Relaxed structures: B3Si

In B3Si, one Si atom in 8 (site 1 of 2) was replaced by Fe or Ni. All runs used one cell of 32 atoms, in which the atoms and the lattice relaxed.

B3Si (Imma), relaxed in r2SCAN+rVV10:
{"group": "Imma", "cell": {"a": 8.353, "b": 12.545, "c": 6.2}, "sites": [["B", "8h", 0, 0.0693, 0.2713], ["B", "8h", 0, 0.0744, 0.7237], ["B", "16j", 0.1109, 0.1127, 0.4975], ["B", "16j", 0.1751, 0.0016, 0.6552], ["Si", "8h", 0, 0.1545, 0.9974], ["Si", "8i", 0.2318, 0.25, 0.4366]]}

Fe substituting for Si (site 1 of 2) in B3Si (Imma), 1 in 8, spin-polarized, relaxed in HSE06:
32
Lattice="0 0.018 6.1629 4.2023 -6.2743 3.0632 4.2023 6.2743 -3.0632" pbc="T T T"
B 4.202 5.412 -1.414
Si 2.248 3.141 -0.315
Si 6.157 3.141 -0.315
B 3.285 1.43 -0.023
B 5.12 1.43 -0.023
B 3.276 4.852 -0.026
B 5.128 4.852 -0.026
B 2.743 0.032 0.949
B 5.662 0.032 0.949
B 4.202 -0.847 1.422
B 4.202 0.944 1.376
B 4.202 5.335 1.368
B 1.476 0.025 2.107
B 6.928 0.025 2.107
Fe 4.202 -4.249 3.054
Si 4.202 -1.937 3.104
Si 4.202 1.954 3.071
Si 4.202 4.333 3.07
B 1.475 -0.023 4.03
B 6.93 -0.023 4.03
B 4.202 -5.387 4.797
B 4.202 -0.906 4.787
B 4.202 0.882 4.754
B 2.738 0 5.211
B 5.666 0 5.211
B 3.264 -4.844 6.15
B 5.141 -4.844 6.15
B 3.281 -1.387 6.191
B 5.124 -1.387 6.191
Si 2.292 -3.115 6.593
Si 6.113 -3.115 6.593
B 4.202 -5.468 7.481

Fe substituting for Si (site 1 of 2) in B3Si (Imma), 1 in 8, spin-polarized, relaxed in PBEsol:
32
Lattice="0 0.0276 6.147 4.1895 -6.2424 3.0455 4.1895 6.2424 -3.0455" pbc="T T T"
B 4.189 5.39 -1.397
Si 2.216 3.1 -0.28
Si 6.163 3.1 -0.28
B 3.279 1.415 -0.024
B 5.1 1.415 -0.024
B 3.259 4.832 -0.006
B 5.12 4.832 -0.006
B 2.731 0.026 0.947
B 5.648 0.026 0.947
B 4.189 -0.852 1.42
B 4.189 0.934 1.375
B 4.189 5.335 1.382
B 1.469 0.032 2.098
B 6.91 0.032 2.098
Fe 4.189 -4.211 3.016
Si 4.189 -1.948 3.093
Si 4.189 1.952 3.064
Si 4.189 4.327 3.077
B 1.466 -0.002 4.019
B 6.913 -0.002 4.019
B 4.189 -5.313 4.723
B 4.189 0.879 4.738
B 4.189 -0.908 4.775
B 2.726 0.003 5.196
B 5.653 0.003 5.196
B 3.258 -4.809 6.109
B 5.121 -4.809 6.109
B 3.267 -1.38 6.177
B 5.112 -1.38 6.177
Si 2.269 -3.101 6.568
Si 6.11 -3.101 6.568
B 4.189 -5.377 7.477

Fe substituting for Si (site 1 of 2) in B3Si (Imma), 1 in 8, spin-polarized, relaxed in r2SCAN:
32
Lattice="0 0.0217 6.1658 4.2156 -6.2678 3.0609 4.2156 6.2678 -3.0609" pbc="T T T"
B 4.216 5.409 -1.412
Si 2.24 3.125 -0.306
Si 6.192 3.125 -0.306
B 3.298 1.428 -0.024
B 5.133 1.428 -0.024
B 3.283 4.846 -0.018
B 5.148 4.846 -0.018
B 2.753 0.031 0.953
B 5.678 0.031 0.953
B 4.216 -0.852 1.427
B 4.216 0.944 1.378
B 4.216 5.339 1.376
B 1.477 0.03 2.102
B 6.954 0.03 2.102
Fe 4.216 -4.241 3.047
Si 4.216 -1.95 3.106
Si 4.216 1.957 3.071
Si 4.216 4.332 3.076
B 1.475 -0.015 4.037
B 6.956 -0.015 4.037
B 4.216 -5.358 4.776
B 4.216 -0.912 4.789
B 4.216 0.882 4.752
B 2.749 -0.001 5.209
B 5.683 -0.001 5.209
B 3.276 -4.831 6.144
B 5.156 -4.831 6.144
B 3.29 -1.386 6.196
B 5.141 -1.386 6.196
Si 2.286 -3.111 6.591
Si 6.145 -3.111 6.591
B 4.216 -5.434 7.492

Fe substituting for Si (site 1 of 2) in B3Si (Imma), 1 in 8, spin-polarized, relaxed in r2SCAN+rVV10:
32
Lattice="0 0.0227 6.1567 4.2098 -6.2632 3.0554 4.2098 6.2632 -3.0554" pbc="T T T"
B 4.21 5.405 -1.41
Si 2.235 3.123 -0.3
Si 6.185 3.123 -0.3
B 3.293 1.427 -0.023
B 5.126 1.427 -0.023
B 3.278 4.842 -0.015
B 5.142 4.842 -0.015
B 2.748 0.03 0.952
B 5.671 0.03 0.952
B 4.21 -0.852 1.426
B 4.21 0.942 1.378
B 4.21 5.337 1.377
B 1.476 0.03 2.099
B 6.944 0.03 2.099
Fe 4.21 -4.239 3.04
Si 4.21 -1.949 3.102
Si 4.21 1.957 3.067
Si 4.21 4.33 3.072
B 1.474 -0.013 4.031
B 6.946 -0.013 4.031
B 4.21 0.883 4.744
B 4.21 -5.353 4.764
B 4.21 -0.911 4.781
B 2.744 0.001 5.202
B 5.676 0.001 5.202
B 3.27 -4.826 6.132
B 5.149 -4.826 6.132
B 3.284 -1.386 6.186
B 5.135 -1.386 6.186
Si 2.28 -3.109 6.579
Si 6.139 -3.109 6.579
B 4.21 -5.427 7.482

Ni substituting for Si (site 1 of 2) in B3Si (Imma), 1 in 8, spin-polarized, relaxed in HSE06:
32
Lattice="0 0.0191 6.1269 4.1853 -6.2861 3.044 4.1853 6.2861 -3.044" pbc="T T T"
B 4.185 5.412 -1.399
Si 2.222 3.144 -0.319
Si 6.149 3.144 -0.319
B 3.262 1.433 -0.013
B 5.109 1.433 -0.013
B 3.254 4.858 -0.017
B 5.116 4.858 -0.017
B 2.73 0.03 0.945
B 5.641 0.03 0.945
B 4.185 -0.849 1.421
B 4.185 0.941 1.378
B 4.185 5.351 1.368
B 1.467 0.019 2.095
B 6.904 0.019 2.095
Ni 4.185 -4.242 3.032
Si 4.185 -1.945 3.094
Si 4.185 1.965 3.056
Si 4.185 4.341 3.055
B 1.467 -0.019 4.006
B 6.903 -0.019 4.006
B 4.185 -5.417 4.731
B 4.185 0.894 4.73
B 4.185 -0.895 4.755
B 2.726 0.007 5.182
B 5.645 0.007 5.182
B 3.258 -4.853 6.104
B 5.113 -4.853 6.104
B 3.267 -1.385 6.152
B 5.103 -1.385 6.152
Si 2.286 -3.121 6.536
Si 6.084 -3.121 6.536
B 4.185 -5.478 7.467

Ni substituting for Si (site 1 of 2) in B3Si (Imma), 1 in 8, spin-polarized, relaxed in PBEsol:
32
Lattice="0 0.023 6.1134 4.1752 -6.2725 3.0333 4.1752 6.2725 -3.0333" pbc="T T T"
B 4.175 5.394 -1.383
Si 2.197 3.115 -0.301
Si 6.154 3.115 -0.301
B 3.257 1.425 -0.014
B 5.094 1.425 -0.014
B 3.237 4.847 0.004
B 5.113 4.847 0.004
B 2.719 0.023 0.942
B 5.631 0.023 0.942
B 4.175 -0.85 1.411
B 4.175 0.933 1.374
B 4.175 5.358 1.378
B 1.462 0.019 2.092
B 6.889 0.019 2.092
Ni 4.175 -4.198 3.019
Si 4.175 1.964 3.046
Si 4.175 -1.934 3.077
Si 4.175 4.337 3.058
B 1.461 -0.005 3.999
B 6.889 -0.005 3.999
B 4.175 -5.382 4.673
B 4.175 -0.893 4.742
B 4.175 0.893 4.715
B 2.716 0.008 5.169
B 5.634 0.008 5.169
B 3.256 -4.844 6.077
B 5.094 -4.844 6.077
B 3.255 -1.384 6.135
B 5.095 -1.384 6.135
Si 2.27 -3.12 6.509
Si 6.081 -3.12 6.509
B 4.175 -5.424 7.481

Ni substituting for Si (site 1 of 2) in B3Si (Imma), 1 in 8, spin-polarized, relaxed in r2SCAN:
32
Lattice="0 0.0213 6.1294 4.195 -6.2946 3.0431 4.195 6.2946 -3.0431" pbc="T T T"
B 4.195 5.415 -1.394
Si 2.218 3.134 -0.317
Si 6.172 3.134 -0.317
B 3.27 1.432 -0.013
B 5.12 1.432 -0.013
B 3.257 4.865 -0.005
B 5.133 4.865 -0.005
B 2.736 0.027 0.949
B 5.654 0.027 0.949
B 4.195 -0.851 1.421
B 4.195 0.942 1.38
B 4.195 5.365 1.378
B 1.466 0.02 2.093
B 6.924 0.02 2.093
Ni 4.195 -4.221 3.032
Si 4.195 -1.941 3.092
Si 4.195 1.971 3.054
Si 4.195 4.348 3.061
B 1.466 -0.013 4.014
B 6.924 -0.013 4.014
B 4.195 -5.413 4.703
B 4.195 0.897 4.728
B 4.195 -0.897 4.754
B 2.733 0.007 5.18
B 5.657 0.007 5.18
B 3.271 -4.86 6.1
B 5.119 -4.86 6.1
B 3.273 -1.389 6.153
B 5.117 -1.389 6.153
Si 2.283 -3.129 6.528
Si 6.107 -3.129 6.528
B 4.195 -5.463 7.495

Ni substituting for Si (site 1 of 2) in B3Si (Imma), 1 in 8, spin-polarized, relaxed in r2SCAN+rVV10:
32
Lattice="0 0.0216 6.1215 4.1886 -6.289 3.0389 4.1886 6.289 -3.0389" pbc="T T T"
B 4.189 5.409 -1.392
Si 2.212 3.131 -0.315
Si 6.165 3.131 -0.315
B 3.264 1.432 -0.012
B 5.113 1.432 -0.012
B 3.251 4.86 -0.003
B 5.127 4.86 -0.003
B 2.73 0.026 0.948
B 5.647 0.026 0.948
B 4.189 -0.852 1.42
B 4.189 0.94 1.38
B 4.189 5.362 1.379
B 1.465 0.019 2.091
B 6.912 0.019 2.091
Ni 4.189 -4.218 3.028
Si 4.189 -1.942 3.088
Si 4.189 1.97 3.051
Si 4.189 4.344 3.058
B 1.465 -0.011 4.009
B 6.912 -0.011 4.009
B 4.189 -5.407 4.694
B 4.189 -0.896 4.747
B 4.189 0.897 4.722
B 2.727 0.008 5.173
B 5.65 0.008 5.173
B 3.265 -4.854 6.09
B 5.112 -4.854 6.09
B 3.267 -1.388 6.144
B 5.11 -1.388 6.144
Si 2.277 -3.126 6.517
Si 6.1 -3.126 6.517
B 4.189 -5.454 7.487
